Relaxed structures: GaAlPAs

Films of GaAlPAs with (11-20) faces were cut to different thicknesses. Each has the bulk's composition, and bare surfaces. Indices refer to the conventional cell of the ordered crystal (P3m1). The in-plane lattice was held at the bulk's, and all atoms relaxed.

GaAlPAs (P3m1), relaxed in r2SCAN (VASP):
{"group": "P3m1", "cell": {"a": 3.926, "c": 12.924}, "sites": [["Al", "1b", "1/3", "2/3", 0.9926], ["Al", "1c", "2/3", "1/3", 0.7496], ["As", "1b", "1/3", "2/3", 0.1833], ["As", "1c", "2/3", "1/3", 0.4403], ["Ga", "1b", "1/3", "2/3", 0.5071], ["Ga", "1c", "2/3", "1/3", 0.2504], ["P", "1b", "1/3", "2/3", 0.6908], ["P", "1c", "2/3", "1/3", 0.9339]]}

The (11-20) surface of GaAlPAs (P3m1), 3.9 Å film, relaxed in r2SCAN (VASP):
16
Lattice="12.9231 0 0 0 6.8001 0 0 0 14.9625" pbc="T T F"
As 10.64 1.12 6.234
As 7.37 5.716 6.23
P 4.145 1.049 6.408
P 0.951 5.721 6.406
Ga 9.587 5.955 7.138
Al 12.846 0.834 7.157
Ga 6.306 0.85 7.177
Al 3.106 5.955 7.18
Al 3.106 2.555 7.783
Ga 9.587 2.555 7.825
Al 12.846 4.234 7.806
Ga 6.306 4.25 7.785
P 0.951 2.321 8.556
P 4.145 4.45 8.555
As 7.37 2.316 8.733
As 10.64 4.52 8.728

The (11-20) surface of GaAlPAs (P3m1), 3.9 Å film, relaxed in PBEsol (VASP):
16
Lattice="12.9012 0 0 0 6.7982 0 0 0 14.9625" pbc="T T F"
As 10.625 1.108 6.216
As 7.357 5.738 6.221
P 4.137 1.046 6.376
P 0.952 5.711 6.368
Al 12.83 0.823 7.172
Ga 6.286 0.866 7.193
Al 3.098 5.952 7.193
Ga 9.571 5.95 7.157
Al 3.098 2.553 7.77
Ga 9.571 2.551 7.805
Al 12.83 4.222 7.79
Ga 6.286 4.265 7.77
P 0.952 2.312 8.594
P 4.137 4.445 8.586
As 7.357 2.339 8.742
As 10.625 4.507 8.746

The (11-20) surface of GaAlPAs (P3m1), 5.9 Å film, relaxed in r2SCAN (VASP):
24
Lattice="12.9231 0 0 0 6.8001 0 0 0 16.9251" pbc="T T F"
As 10.576 1.31 6.236
As 7.26 5.508 6.241
P 4.041 1.223 6.39
P 0.89 5.559 6.388
Ga 6.249 0.795 6.845
Ga 9.546 6.019 6.816
Al 12.844 0.79 6.879
Al 3.082 5.995 6.904
Al 3.351 2.191 8.463
Ga 9.86 2.183 8.463
P 0.921 2.262 8.463
As 7.349 2.282 8.463
P 4.094 4.514 8.463
As 10.633 4.545 8.463
Al 0.221 4.591 8.463
Ga 6.519 4.635 8.463
Al 12.844 0.79 10.046
Al 3.082 5.995 10.021
Ga 6.249 0.795 10.08
Ga 9.546 6.019 10.109
P 4.041 1.223 10.535
P 0.89 5.559 10.537
As 10.576 1.31 10.689
As 7.26 5.508 10.684

The (11-20) surface of GaAlPAs (P3m1), 5.9 Å film, relaxed in PBEsol (VASP):
24
Lattice="12.9012 0 0 0 6.7982 0 0 0 16.9251" pbc="T T F"
As 10.549 1.316 6.225
As 7.243 5.505 6.234
P 4.033 1.236 6.369
P 0.884 5.539 6.363
Ga 9.527 6.021 6.834
Ga 6.235 0.794 6.862
Al 12.815 0.772 6.899
Al 3.071 6.008 6.923
Al 3.359 2.173 8.463
Ga 9.85 2.162 8.463
P 0.929 2.263 8.463
As 7.34 2.297 8.463
P 4.094 4.506 8.463
As 10.625 4.534 8.463
Al 0.244 4.602 8.463
Ga 6.512 4.661 8.463
Al 12.815 0.772 10.026
Al 3.071 6.008 10.002
Ga 6.235 0.794 10.063
Ga 9.527 6.021 10.091
P 4.033 1.236 10.556
P 0.884 5.539 10.562
As 10.549 1.316 10.7
As 7.243 5.505 10.691

The (11-20) surface of GaAlPAs (P3m1), 7.9 Å film, relaxed in r2SCAN (VASP):
32
Lattice="12.9231 0 0 0 6.8001 0 0 0 18.8876" pbc="T T F"
As 10.568 1.27 6.214
As 7.26 5.547 6.213
P 4.028 1.19 6.403
P 0.871 5.592 6.406
Ga 6.222 0.781 6.922
Ga 9.521 6.026 6.899
Al 12.796 0.78 6.995
Al 3.037 6.013 7.021
Ga 9.786 2.226 8.34
Ga 6.475 4.591 8.343
Al 3.322 2.234 8.388
Al 0.174 4.552 8.387
P 0.914 2.267 8.486
As 7.311 2.28 8.471
P 4.077 4.517 8.488
As 10.611 4.535 8.472
P 4.077 1.117 10.4
As 10.611 1.135 10.415
P 0.914 5.667 10.402
As 7.311 5.68 10.417
Al 0.174 1.152 10.501
Ga 6.475 1.191 10.545
Al 3.322 5.634 10.5
Ga 9.786 5.626 10.548
Al 3.037 2.613 11.867
Al 12.796 4.18 11.893
Ga 9.521 2.626 11.988
Ga 6.222 4.181 11.965
P 0.871 2.192 12.482
P 4.028 4.59 12.484
As 7.26 2.147 12.675
As 10.568 4.67 12.673

The (11-20) surface of GaAlPAs (P3m1), 7.9 Å film, relaxed in PBEsol (VASP):
32
Lattice="12.9012 0 0 0 6.7982 0 0 0 18.8876" pbc="T T F"
As 10.547 1.279 6.204
As 7.247 5.543 6.206
P 4.018 1.197 6.384
P 0.862 5.581 6.382
Ga 9.5 6.038 6.921
Ga 6.201 0.768 6.951
Al 12.763 0.76 7.035
Al 3.017 6.029 7.057
Ga 9.772 2.217 8.34
Ga 6.466 4.596 8.34
Al 3.331 2.224 8.387
Al 0.188 4.559 8.386
P 0.925 2.272 8.493
As 7.299 2.284 8.479
P 4.078 4.51 8.493
As 10.597 4.53 8.477
P 4.078 1.111 10.394
As 10.597 1.131 10.41
P 0.925 5.671 10.394
As 7.299 5.683 10.409
Al 0.188 1.159 10.502
Ga 6.466 1.197 10.548
Al 3.331 5.623 10.501
Ga 9.772 5.616 10.548
Al 3.017 2.63 11.831
Ga 6.201 4.167 11.937
Al 12.763 4.159 11.853
Ga 9.5 2.639 11.967
P 0.862 2.181 12.505
P 4.018 4.596 12.504
As 7.247 2.144 12.682
As 10.547 4.678 12.683

The (11-20) surface of GaAlPAs (P3m1), 9.8 Å film, relaxed in r2SCAN (VASP):
40
Lattice="12.9231 0 0 0 6.8001 0 0 0 20.8502" pbc="T T F"
As 10.557 1.279 6.219
As 7.234 5.54 6.216
P 4.005 1.2 6.427
P 0.856 5.583 6.429
Ga 6.201 0.778 6.908
Ga 9.501 6.029 6.862
Al 12.782 0.775 6.989
Al 3.021 6.016 7.02
Al 3.303 2.231 8.426
Ga 9.783 2.219 8.36
As 7.308 2.292 8.424
As 10.6 4.526 8.42
Al 0.159 4.558 8.425
Ga 6.461 4.593 8.359
P 0.902 2.278 8.471
P 4.07 4.507 8.472
Al 0.158 1.131 10.425
P 4.051 1.14 10.425
As 10.601 1.149 10.425
Ga 6.439 1.157 10.425
P 0.907 5.649 10.425
Al 3.307 5.655 10.425
As 7.28 5.657 10.425
Ga 9.743 5.656 10.425
Al 3.303 2.231 12.424
P 0.902 2.278 12.379
As 7.308 2.292 12.426
P 4.07 4.507 12.378
As 10.6 4.526 12.43
Al 0.159 4.558 12.426
Ga 9.783 2.219 12.49
Ga 6.461 4.593 12.491
Al 3.021 6.016 13.83
Ga 6.201 0.778 13.942
Al 12.782 0.775 13.862
Ga 9.501 6.029 13.988
P 4.005 1.2 14.423
P 0.856 5.583 14.421
As 10.557 1.279 14.631
As 7.234 5.54 14.634

The (11-20) surface of GaAlPAs (P3m1), 9.8 Å film, relaxed in PBEsol (VASP):
40
Lattice="12.9012 0 0 0 6.7982 0 0 0 20.8502" pbc="T T F"
As 10.529 1.291 6.212
As 7.223 5.53 6.212
P 3.993 1.208 6.409
P 0.843 5.57 6.41
Ga 6.181 0.764 6.922
Ga 9.479 6.045 6.892
Al 12.743 0.756 7.026
Al 2.998 6.033 7.055
Al 3.311 2.221 8.427
Ga 9.763 2.213 8.362
As 7.293 2.293 8.424
As 10.586 4.521 8.422
Al 0.17 4.563 8.427
Ga 6.454 4.599 8.361
P 0.911 2.282 8.47
P 4.07 4.499 8.472
Al 0.172 1.137 10.425
P 4.053 1.133 10.425
Ga 6.434 1.156 10.425
As 10.587 1.15 10.425
Al 3.315 5.647 10.425
P 0.915 5.653 10.425
As 7.273 5.656 10.425
Ga 9.736 5.654 10.425
Al 3.311 2.221 12.423
P 0.911 2.282 12.38
As 7.293 2.293 12.426
P 4.07 4.499 12.378
As 10.586 4.521 12.428
Al 0.17 4.563 12.423
Ga 9.763 2.213 12.489
Ga 6.454 4.599 12.489
Al 12.743 0.756 13.824
Al 2.998 6.033 13.795
Ga 6.181 0.764 13.928
Ga 9.479 6.045 13.958
P 3.993 1.208 14.441
P 0.843 5.57 14.44
As 10.529 1.291 14.638
As 7.223 5.53 14.638
